Monoclinic HfZrV4N6 from first principles

HfZrV4N6 was built from HfZrTi4N6 (C2/m; itself made from TiN by substitution) by replacing Ti by V.

Method
PBEsol: plane-wave DFT (Quantum ESPRESSO), gave the structure
PET-OMat-S: machine-learned potential, relaxed for itself

Computing times, on virtual CPUs of a shared server
Method | k-points | One run
PBEsol (Quantum ESPRESSO) | 8×8×5 | 3.3 min on 8 CPUs
PET-OMat-S | n/a | under 1 s on 1 CPU
One run is the wall time to compute the 12-atom cell from scratch, at fixed geometry with those k-points, plus any analysis of its bands, orbitals and charges, which differs between methods.

A machine-learned potential finds that this structure, once disturbed, distorts and gains at least 25 meV per atom. The density of states is a broadened average over interpolated bands, and can be 20% or more from the value at the Fermi level itself.

Structure
The crystal is monoclinic (C2/m). Its primitive cell in fractional coordinates:
a, b, c = 5.245, 5.245, 5.979 Å; α, β, γ = 106.77°, 106.77°, 47.84°
N 0.5 0.5 0.5
N 0.5 0.5 0
N 0.8198 0.8198 0.1533
N 0.1693 0.1693 0.3342
N 0.8307 0.8307 0.6658
N 0.1802 0.1802 0.8467
V 0.3227 0.3227 0.6496
V 0.6732 0.6732 0.8085
V 0.3268 0.3268 0.1915
V 0.6773 0.6773 0.3504
Zr 0 0 0.5
Hf 0 0 0

Properties
Formation energy (eV/atom): PBEsol gives −1.390, PET-OMat-S gives −1.240
Volume per atom (Å³): PBEsol gives 9.64, PET-OMat-S gives 10.00
Density of states within 0.4 eV of E_F (states/eV per atom): PBEsol gives 0.57

It has no band gap in PBEsol, and the states at the Fermi level are mainly V d.

Stability
At 0 K, PET-OMat-S finds it unstable, with imaginary vibration at the zone centre (down to 120i cm⁻¹).